Computed properties of V6AlGe (Amm2)

This crystal was modelled from V6AlSn (Amm2) by replacing Sn by Ge.

How was it computed?
Our DFT code relaxed the cell in r2SCAN, with our DFT code's soft PAW datasets, plane waves to 500 eV, Gaussian smearing of 0.1 eV. A copy was also relaxed with PBEsol (our DFT code).

Computing times, on virtual CPUs of a shared AMD EPYC server
Method | k-points | One run
r2SCAN (our DFT code) | 8×7×7 | 74 s on 1 CPU
PBEsol (our DFT code) | 8×7×7 | 49 s on 1 CPU
r2SCAN+rVV10 (VASP) | 8×7×7 | not given
TM (VASP) | 8×7×7 | not given
HSE06 (our DFT code) | 7×6×6 | 67 s on 4 CPUs
HISS (our DFT code) | 7×6×6 | 89 s on 4 CPUs
One run is the wall time to compute the 8-atom cell from scratch, at fixed geometry with those k-points, plus any analysis of its bands, orbitals and charges, which differs between methods.

The resistivity is only the part that phonons cause in a perfect, ordered crystal, by the Boltzmann equation with harmonic phonons and no thermal expansion. In tests, half of 74 compounds measured 1.1 to 2 times r2SCAN's value, or 1.2 to 2.1 times PBEsol's, in part from their defects. A quarter measured more, carbides often several times as much, and a few about a third less than was computed. With a mean free path under about 3 nm a real metal's resistivity begins to saturate. That is left out, and may be why PBEsol puts titanium's and vanadium's about 25% high. Vanadium's is 60% high in r2SCAN, which makes its coupling too strong. The mean over directions is the inverse of the mean conductivity, and is near a polycrystal's value.

Where are the atoms?
The crystal is orthorhombic (Amm2). Its primitive cell in extended XYZ format, in Å:
8
Lattice="4.2899 0 0 0 2.8572 4.4059 0 -2.8572 4.4059" pbc="T T T"
Al 0 0 4.619
V 0 0 0.017
V 2.145 0 6.495
V 0 1.429 2.327
V 0 -1.429 2.327
V 2.145 1.415 4.187
V 2.145 -1.415 4.187
Ge 2.145 0 1.9

What does the calculation predict?
Method | Formation energy (eV/atom) | Volume per atom (Å³) | Resistivity from phonons at 300 K (mean over directions), in μΩ cm | Bulk modulus (GPa)
r2SCAN | −0.263 | 13.50 | 83 | n/a
PBEsol | −0.234 | 13.26 | 79 | 186

It has no band gap in r2SCAN, and the states at the Fermi level are mainly V d. It has none in HSE06 or HISS either.

What is known of its stability?
At 0 K, r2SCAN finds no imaginary vibration in a supercell of 96 atoms.